Orthorhombic Fe3B2O6 from first principles

The starting structure is that of Mn3B2O6 (Pnnm), with Mn replaced by Fe.

Method
VASP relaxed the atoms and the lattice in PBE+U, with PBE PAW potentials (B, O, Fe_pv), a 520 eV cutoff, Gaussian smearing of 0.05 eV, U = 5.3 eV on Fe d and 5×4×3 k-points along the computed cell's own vectors. r2SCAN was run once at that geometry, with no U, from the same starting spins. The spins are collinear and spin–orbit coupling is left out, so no moment has an orbital part. An atom's moment is the part within a sphere round it, so the atoms' moments needn't add up to the cell's. In a test, such moments on V to Ni lay typically 0.2 to 0.4 μB from measured ordered moments. In a test, a search of spin orders like the one below ended with antiparallel spins for three in four known antiferromagnets, and with parallel ones for seven in eight ferromagnets.

Computing times, on virtual CPUs of a shared server
Method | k-points | Work | Runs | Total CPU time
PBE+U (VASP) | 5×4×3 | 1 cell of 22 atoms, relaxed | 7 | 19 h
r2SCAN (VASP) | 5×4×3 | 1 cell of 22 atoms, fixed geometry | 1 | 67 min
A total includes any relaxation, mostly from another method's geometry, and further runs for band edges, spin states, other properties or references, whose cells and meshes can differ.

The PBE+U formation energy is against the pure elements, each relaxed by the same method but with no U on Fe. It includes the fitted corrections of Wang et al. (2021) that the Materials Project uses: −0.687 eV for each O and −2.256 eV for each Fe. In a test on known compounds, such values lay typically 0.05 eV per atom from measured enthalpies, and over 0.18 in one case of ten. It doesn't show whether the crystal is stable against other compounds.

Results
Net spin moment of the 22-atom cell: PBE+U gives 0.00 μB, r2SCAN gives 0.01 μB
Formation energy: PBE+U gives −2.154 eV/atom
Volume: PBE+U gives 10.26 Å³ per atom

In PBE+U the state given has antiparallel spins that cancel, and a gap at the computed k-points. Its spins started with sizes of 5 μB on Fe. The crystal was first relaxed from a start with parallel spins, and two other patterns of signs were then tried at that geometry. The lower lay 10 meV per atom of Fe below the first state, so it was relaxed in its turn and is the one given. The first had parallel spins, with a net moment of 24.00 μB for this cell. An order that wasn't tried may lie lower. The relaxation kept the symmetry of the atoms and their starting spins. Any distortions of under 0.02 Å were then averaged out.

Structure
The crystal is orthorhombic (Pnnm). Its 22-atom cell in extended XYZ format, in Å:
22
Lattice="4.6291 0 0 0 5.6191 0 0 0 8.6816" pbc="T T T"
B 0.193 4.174 0
B 2.121 1.364 4.341
B 4.436 1.445 0
B 2.508 4.255 4.341
O 1.158 4.557 4.341
O 3.473 3.872 0
O 1.156 1.747 0
O 3.471 1.062 4.341
O 1.411 1.596 5.528
O 3.725 1.214 7.495
O 1.411 1.596 3.154
O 3.218 4.023 3.154
O 3.725 1.214 1.187
O 0.904 4.405 1.187
O 3.218 4.023 5.528
O 0.904 4.405 7.495
Fe 0 2.81 4.341
Fe 2.315 2.81 1.639
Fe 0 0 5.98
Fe 2.315 0 0
Fe 0 0 2.702
Fe 2.315 2.81 7.043

Spin moments in μB, in the same order of atoms:
PBE+U: −0.01 0.01 −0.01 0.01 0.06 −0.06 −0.06 0.06 0.02 −0.02 0.02 0.02 −0.02 −0.02 0.02 −0.02 3.74 −3.76 3.76 −3.74 3.76 −3.76
r2SCAN: 0.01 −0.01 0.01 −0.01 −0.10 0.10 0.10 −0.10 −0.04 0.04 −0.04 −0.04 0.04 0.04 −0.04 0.04 −3.62 3.64 −3.64 3.62 −3.64 3.64